Relaxed structures: LaPdCu4

One point defect at a time was put into LaPdCu4: Cu vacancy (11-fold site); Pd vacancy. The perfect cell has 24 atoms. Its lattice was held, and the atoms relaxed.

A neutral Cu vacancy (11-fold site) in LaPdCu4 (R3m), 24-atom cell, relaxed in PBEsol (VASP):
23
Lattice="0 5.7343 4.3682 -4.9661 -2.8672 4.3682 4.9661 -2.8672 4.3682" pbc="T T T"
Cu -0.024 0.014 2.894
Pd 2.541 -1.467 3.854
Pd -2.449 -1.374 3.851
Pd -0.034 2.808 3.851
La 0.035 -2.769 4.444
La 2.415 1.354 4.444
Cu 2.548 -2.895 6.026
Cu 3.781 -0.759 6.026
Cu -2.477 -2.86 6.119
Cu -3.702 -0.697 6.091
Cu -1.254 -0.691 6.146
Cu -0.029 1.432 6.146
Cu -1.248 3.554 6.091
Cu 1.238 3.575 6.119
Cu -2.442 1.41 7.262
Cu -0.097 -2.931 7.474
Cu 2.49 1.549 7.474
Pd -0.042 0.024 8.24
La 2.403 -1.387 8.592
La -4.888 2.822 8.693
Cu -0.007 -1.454 10.445
Cu -1.248 0.721 10.432
Cu 1.256 0.733 10.445

A neutral Pd vacancy in LaPdCu4 (R3m), 24-atom cell, relaxed in PBEsol (VASP):
{"group": "R3m", "cell": {"a": 9.932, "c": 13.105}, "sites": [["Cu", "3a", 0, 0, 0.7604], ["Cu", "9b", 0.0067, 0.5033, 0.7823], ["Cu", "9b", 0.0806, 0.1613, 0.5385], ["Cu", "9b", 0.1649, 0.0825, 0.1929], ["Cu", "18c", 0.0008, 0.254, 0.8678], ["La", "3a", 0, 0, 0.9931], ["La", "9b", 0.0231, 0.5116, 0.0059], ["Pd", "9b", 0.0076, 0.5038, 0.3696]]}
